Al2Sc4InGaN8 (Cmmm)

Al2Sc4InGaN8 was derived from YSc2InN4 (I4/mmm; itself made from YSc3N4 by substitution) by replacing Y by Al, then replacing 50% of the In by Ga in an ordered pattern.

Method
VASP relaxed the cell in PBEsol, with PBE PAW potentials (N, Al, Sc_sv, Ga_d, In_d), a 520 eV cutoff, Gaussian smearing of 0.02 eV. A copy was also relaxed with the machine-learned potential SevenNet-l3i5.

Computing times, on virtual CPUs of a shared server
Method | k-points | One run
PBEsol (VASP) | 5×5×5 | 5.9 min on 1 CPU
SevenNet-l3i5 | n/a | 1.3 s on 1 CPU
One run is the wall time to compute the 16-atom cell from scratch, at fixed geometry with those k-points, plus any analysis of its bands, orbitals and charges, which differs between methods.

Structure
The crystal is orthorhombic (Cmmm). Its primitive cell in fractional coordinates:
a, b, c = 5.395, 5.395, 6.172 Å; α, β, γ = 90°, 90°, 110.14°
N 0.2629 0.2629 0.2413
N 0.7371 0.7371 0.7587
N 0.7714 0.2286 0
N 0.2663 0.7337 0.5
N 0.2629 0.2629 0.7587
N 0.7371 0.7371 0.2413
N 0.2286 0.7714 0
N 0.7337 0.2663 0.5
Sc 0 0.5 0.247
Sc 0.5 0 0.753
Sc 0 0.5 0.753
Sc 0.5 0 0.247
Al 0 0 0
Al 0.5 0.5 0.5
Ga 0.5 0.5 0
In 0 0 0.5

Properties
Band gap (eV): PBEsol gives 0.78
Formation energy (eV/atom): PBEsol gives −1.276, SevenNet-l3i5 gives −1.167
Volume per atom (Å³): PBEsol gives 10.54, SevenNet-l3i5 gives 10.84
Bulk modulus (GPa): SevenNet-l3i5 gives 208
Harmonic-mean electron mass (m_e): PBEsol gives 0.262

In PBEsol the gap is direct in this ordered cell; the valence edge is mainly N p; the conduction edge is mainly Sc d.

Stability
At 0 K, SevenNet-l3i5 finds it unstable, with imaginary vibration at the zone centre (down to 57i cm⁻¹). Its PBEsol energy of mixing from AlSc2InN4 and AlSc2GaN4 in the I4/mmm structure is −7 meV/atom.